Relaxed structures: LaCuSTe

Biaxial strain was applied to LaCuSTe in the (010) plane. Positive strain is tensile. The atoms and the rest of the lattice relaxed, so that the only stress is the imposed one.

LaCuSTe (P21/c), relaxed in r2SCAN (VASP):
{"group": "P2_1/c", "cell": {"a": 6.509, "b": 7.786, "c": 7.512, "beta": 94.69}, "sites": [["Cu", "4e", 0.0712, 0.1542, 0.5431], ["La", "4e", 0.3575, 0.529, 0.7237], ["S", "4e", 0.4057, 0.2278, 0.5], ["Te", "4e", 0.1197, 0.6087, 0.2774]]}

LaCuSTe (P21/c), relaxed in PBE+D3 (CP2K):
{"group": "P2_1/c", "cell": {"a": 6.467, "b": 7.773, "c": 7.489, "beta": 94.74}, "sites": [["Cu", "4e", 0.0715, 0.1544, 0.5417], ["La", "4e", 0.3553, 0.5277, 0.7214], ["S", "4e", 0.4086, 0.2262, 0.4993], ["Te", "4e", 0.1258, 0.6063, 0.2831]]}

LaCuSTe (P21/c), -1.5% biaxial strain in the (010) plane, relaxed in r2SCAN (VASP):
{"group": "P2_1/c", "cell": {"a": 6.413, "b": 7.867, "c": 7.398, "beta": 94.69}, "sites": [["Cu", "4e", 0.0684, 0.1533, 0.5459], ["La", "4e", 0.3579, 0.5293, 0.7232], ["S", "4e", 0.4045, 0.2273, 0.4995], ["Te", "4e", 0.1229, 0.608, 0.2789]]}

LaCuSTe (P21/c), -1.5% biaxial strain in the (010) plane, relaxed in PBEsol (VASP):
{"group": "P2_1/c", "cell": {"a": 6.295, "b": 7.776, "c": 7.267, "beta": 94.6}, "sites": [["Cu", "4e", 0.0651, 0.157, 0.5452], ["La", "4e", 0.356, 0.5293, 0.7231], ["S", "4e", 0.4042, 0.2281, 0.4985], ["Te", "4e", 0.1288, 0.6039, 0.2808]]}

LaCuSTe (P21/c), -1.5% biaxial strain in the (010) plane, relaxed in PBE+D3 (CP2K):
{"group": "P2_1/c", "cell": {"a": 6.371, "b": 7.857, "c": 7.376, "beta": 94.75}, "sites": [["Cu", "4e", 0.0701, 0.1536, 0.5449], ["La", "4e", 0.3556, 0.5278, 0.7215], ["S", "4e", 0.4082, 0.2263, 0.4986], ["Te", "4e", 0.1284, 0.6061, 0.284]]}

LaCuSTe (P21/c), -0.75% biaxial strain in the (010) plane, relaxed in r2SCAN (VASP):
{"group": "P2_1/c", "cell": {"a": 6.461, "b": 7.824, "c": 7.455, "beta": 94.69}, "sites": [["Cu", "4e", 0.0691, 0.1545, 0.5439], ["La", "4e", 0.3576, 0.5293, 0.7234], ["S", "4e", 0.4048, 0.2275, 0.4997], ["Te", "4e", 0.1216, 0.6079, 0.2782]]}

LaCuSTe (P21/c), -0.75% biaxial strain in the (010) plane, relaxed in PBEsol (VASP):
{"group": "P2_1/c", "cell": {"a": 6.343, "b": 7.735, "c": 7.322, "beta": 94.6}, "sites": [["Cu", "4e", 0.0661, 0.1573, 0.5439], ["La", "4e", 0.356, 0.5292, 0.723], ["S", "4e", 0.4044, 0.228, 0.4989], ["Te", "4e", 0.1274, 0.6041, 0.2803]]}

LaCuSTe (P21/c), -0.75% biaxial strain in the (010) plane, relaxed in PBE+D3 (CP2K):
{"group": "P2_1/c", "cell": {"a": 6.419, "b": 7.816, "c": 7.433, "beta": 94.75}, "sites": [["Cu", "4e", 0.0715, 0.1539, 0.5443], ["La", "4e", 0.3555, 0.5277, 0.7214], ["S", "4e", 0.4086, 0.2262, 0.499], ["Te", "4e", 0.127, 0.6064, 0.2833]]}

LaCuSTe (P21/c), +0.75% biaxial strain in the (010) plane, relaxed in r2SCAN (VASP):
{"group": "P2_1/c", "cell": {"a": 6.559, "b": 7.747, "c": 7.567, "beta": 94.69}, "sites": [["Cu", "4e", 0.0728, 0.1545, 0.5423], ["La", "4e", 0.3573, 0.5289, 0.724], ["S", "4e", 0.4062, 0.2281, 0.5003], ["Te", "4e", 0.1178, 0.6092, 0.2763]]}

LaCuSTe (P21/c), +0.75% biaxial strain in the (010) plane, relaxed in PBEsol (VASP):
{"group": "P2_1/c", "cell": {"a": 6.439, "b": 7.656, "c": 7.433, "beta": 94.6}, "sites": [["Cu", "4e", 0.0687, 0.158, 0.5417], ["La", "4e", 0.356, 0.5291, 0.7233], ["S", "4e", 0.4051, 0.228, 0.4994], ["Te", "4e", 0.124, 0.6046, 0.2791]]}

LaCuSTe (P21/c), +0.75% biaxial strain in the (010) plane, relaxed in PBE+D3 (CP2K):
{"group": "P2_1/c", "cell": {"a": 6.516, "b": 7.734, "c": 7.545, "beta": 94.75}, "sites": [["Cu", "4e", 0.0721, 0.1545, 0.5412], ["La", "4e", 0.3554, 0.5276, 0.7214], ["S", "4e", 0.4086, 0.2262, 0.4996], ["Te", "4e", 0.1245, 0.6066, 0.2824]]}

LaCuSTe (P21/c), +1.5% biaxial strain in the (010) plane, relaxed in r2SCAN (VASP):
{"group": "P2_1/c", "cell": {"a": 6.608, "b": 7.712, "c": 7.624, "beta": 94.69}, "sites": [["Cu", "4e", 0.0744, 0.1547, 0.5417], ["La", "4e", 0.3571, 0.5287, 0.7245], ["S", "4e", 0.4067, 0.2285, 0.5006], ["Te", "4e", 0.116, 0.6099, 0.2752]]}

LaCuSTe (P21/c), +1.5% biaxial strain in the (010) plane, relaxed in PBEsol (VASP):
{"group": "P2_1/c", "cell": {"a": 6.487, "b": 7.618, "c": 7.488, "beta": 94.6}, "sites": [["Cu", "4e", 0.07, 0.1585, 0.5406], ["La", "4e", 0.356, 0.5291, 0.7236], ["S", "4e", 0.4055, 0.2282, 0.4996], ["Te", "4e", 0.1222, 0.6048, 0.2784]]}

LaCuSTe (P21/c), +1.5% biaxial strain in the (010) plane, relaxed in PBE+D3 (CP2K):
{"group": "P2_1/c", "cell": {"a": 6.565, "b": 7.696, "c": 7.601, "beta": 94.75}, "sites": [["Cu", "4e", 0.0729, 0.1551, 0.5406], ["La", "4e", 0.3553, 0.5276, 0.7216], ["S", "4e", 0.4087, 0.2263, 0.4998], ["Te", "4e", 0.123, 0.6069, 0.2815]]}

LaCuSTe (P21/c), +1.5% biaxial strain in the (010) plane, other dimensions held, relaxed in r2SCAN (VASP):
{"group": "P2_1/c", "cell": {"a": 6.608, "b": 7.786, "c": 7.624, "beta": 94.69}, "sites": [["Cu", "4e", 0.075, 0.1537, 0.5429], ["La", "4e", 0.3577, 0.528, 0.725], ["S", "4e", 0.4069, 0.2284, 0.501], ["Te", "4e", 0.1158, 0.6113, 0.2748]]}

LaCuSTe (P21/c), +1.5% biaxial strain in the (010) plane, other dimensions held, relaxed in PBEsol (VASP):
{"group": "P2_1/c", "cell": {"a": 6.487, "b": 7.695, "c": 7.488, "beta": 94.6}, "sites": [["Cu", "4e", 0.0711, 0.1566, 0.542], ["La", "4e", 0.3568, 0.5282, 0.7242], ["S", "4e", 0.4058, 0.2283, 0.4999], ["Te", "4e", 0.1217, 0.6069, 0.278]]}

LaCuSTe (P21/c), +1.5% biaxial strain in the (010) plane, other dimensions held, relaxed in PBE+D3 (CP2K):
{"group": "P2_1/c", "cell": {"a": 6.565, "b": 7.774, "c": 7.601, "beta": 94.75}, "sites": [["Cu", "4e", 0.073, 0.1542, 0.5411], ["La", "4e", 0.3558, 0.527, 0.7223], ["S", "4e", 0.4087, 0.2263, 0.5002], ["Te", "4e", 0.1228, 0.6081, 0.2814]]}
